Relaxed structures: Sr2Au3Zn4Sn

One point defect at a time was put into Sr2Au3Zn4Sn: Zn vacancy (site 2 of 3); Au vacancy (4-fold site). The perfect cell has 30 atoms. Its lattice was held, and the atoms relaxed.

A neutral Zn vacancy (site 2 of 3) in Sr2Au3Zn4Sn (P-4m2), 30-atom cell, relaxed in r2SCAN:
{"group": "C222", "cell": {"a": 6.283, "b": 18.849, "c": 10.994}, "sites": [["Au", "2a", 0, 0, 0], ["Au", "4g", 0, 0.3383, 0], ["Au", "4k", 0.25, 0.25, 0.3649], ["Au", "8l", 0.2481, 0.4139, 0.6203], ["Sn", "2b", 0, 0.5, 0], ["Sn", "4g", 0, 0.1609, 0], ["Sr", "4k", 0.25, 0.25, 0.7532], ["Sr", "8l", 0.2462, 0.0825, 0.2641], ["Zn", "2c", 0, 0.5, 0.5], ["Zn", "4h", 0, 0.1711, 0.5], ["Zn", "4h", 0, 0.3281, 0.5], ["Zn", "4k", 0.25, 0.25, 0.1319], ["Zn", "8l", 0.2466, 0.0799, 0.8528]]}

A neutral Zn vacancy (site 2 of 3) in Sr2Au3Zn4Sn (P-4m2), 30-atom cell, relaxed in PBEsol:
{"group": "C222", "cell": {"a": 6.205, "b": 18.614, "c": 10.996}, "sites": [["Au", "2a", 0, 0, 0], ["Au", "4g", 0, 0.3378, 0], ["Au", "4k", 0.25, 0.25, 0.3644], ["Au", "8l", 0.2481, 0.085, 0.6203], ["Sn", "2b", 0, 0.5, 0], ["Sn", "4g", 0, 0.1613, 0], ["Sr", "4k", 0.25, 0.25, 0.751], ["Sr", "8l", 0.2475, 0.0826, 0.2644], ["Zn", "2c", 0, 0.5, 0.5], ["Zn", "4h", 0, 0.1714, 0.5], ["Zn", "4h", 0, 0.329, 0.5], ["Zn", "4k", 0.25, 0.25, 0.1339], ["Zn", "8l", 0.2472, 0.0802, 0.8513]]}

A neutral Au vacancy (4-fold site) in Sr2Au3Zn4Sn (P-4m2), 30-atom cell, relaxed in r2SCAN:
{"group": "C222", "cell": {"a": 6.283, "b": 18.849, "c": 10.994}, "sites": [["Au", "4g", 0, 0.3249, 0], ["Au", "4k", 0.25, 0.25, 0.3835], ["Au", "8l", 0.2487, 0.0808, 0.6327], ["Sn", "2b", 0, 0.5, 0], ["Sn", "4g", 0, 0.169, 0], ["Sr", "4k", 0.25, 0.25, 0.7374], ["Sr", "8l", 0.2486, 0.0828, 0.2506], ["Zn", "2c", 0, 0.5, 0.5], ["Zn", "2d", 0, 0, 0.5], ["Zn", "4h", 0, 0.1618, 0.5], ["Zn", "4h", 0, 0.339, 0.5], ["Zn", "4k", 0.25, 0.25, 0.1502], ["Zn", "8l", 0.2391, 0.4125, 0.8659]]}

A neutral Au vacancy (4-fold site) in Sr2Au3Zn4Sn (P-4m2), 30-atom cell, relaxed in PBEsol:
{"group": "C222", "cell": {"a": 6.205, "b": 18.614, "c": 10.996}, "sites": [["Au", "4g", 0, 0.3257, 0], ["Au", "4k", 0.25, 0.25, 0.3829], ["Au", "8l", 0.2484, 0.0805, 0.6344], ["Sn", "2b", 0, 0.5, 0], ["Sn", "4g", 0, 0.1697, 0], ["Sr", "4k", 0.25, 0.25, 0.7363], ["Sr", "8l", 0.2499, 0.417, 0.2516], ["Zn", "2c", 0, 0.5, 0.5], ["Zn", "2d", 0, 0, 0.5], ["Zn", "4h", 0, 0.1613, 0.5], ["Zn", "4h", 0, 0.3395, 0.5], ["Zn", "4k", 0.25, 0.25, 0.1516], ["Zn", "8l", 0.2422, 0.4132, 0.8655]]}
